YIn2AlP4 (I4/mmm)

This crystal was built from ScIn2AlN4 (I4/mmm; itself made from ScN by substitution) by replacing Sc by Y, then replacing N by P.

Method
r2SCAN: meta-GGA DFT (VASP), gave the structure
PBEsol: plane-wave DFT (VASP), relaxed for itself
RPA@r2SCAN: random-phase approximation (VASP), at the r2SCAN geometry

Computing times, on virtual CPUs of a shared Intel Xeon server
Method | k-points | One run
r2SCAN (VASP) | 11×11×11 | 3.3 min on 8 CPUs
PBEsol (VASP) | 11×11×11 | 4.4 min on 2 CPUs
SCAN+rVV10 (VASP) | 11×11×11 | 7.9 min on 4 CPUs
HSE06 (VASP) | 6×6×6 | 69 min on 16 CPUs
RPA@r2SCAN (VASP) | n/a | 3.1 h on 16 CPUs
One run is the wall time to compute the 8-atom cell from scratch, at fixed geometry with those k-points, plus any analysis of its bands, orbitals and charges, which differs between methods. The RPA's time for a cell covers about twenty starts of its program, on the primitive cell and several k-meshes, which count as one run.

A machine-learned potential finds that this structure, once disturbed, distorts and gains at least 106 meV per atom. The formation energy's elemental references include orthorhombic P. The RPA's numerical error is about 5 meV per atom in a crystal with a clear gap and 15 in one without, or at times three times that, so it doesn't resolve smaller differences. The density of states is a broadened average over interpolated bands, and can be 20% or more from the value at the Fermi level itself.

Structure
{"space_group": "I4/mmm (No. 139)", "abc_angstrom": [5.527, 5.527, 10.695], "angles": [90, 90, 90], "sites": [["P", "4e", 0, 0, 0.2277], ["P", "4c", 0, 0.5, 0], ["Al", "2a", 0, 0, 0], ["Y", "2b", 0, 0, 0.5], ["In", "4d", 0, 0.5, 0.25]]}

Stability
At 0 K, the machine-learned potential PET-MAD-S 1.6 finds it unstable, with imaginary vibration at the zone centre (down to 180i cm⁻¹).

Properties
Property | Method and value
Formation energy (eV/atom) | r2SCAN gives −0.517, PBEsol gives −0.422, RPA@r2SCAN gives −0.521
Volume per atom (Å³) | r2SCAN gives 20.42, PBEsol gives 19.98
Density of states at E_F (states/eV per atom) | r2SCAN gives 0.26, PBEsol gives 0.32

It has no band gap in r2SCAN, and the states at the Fermi level are mainly P p.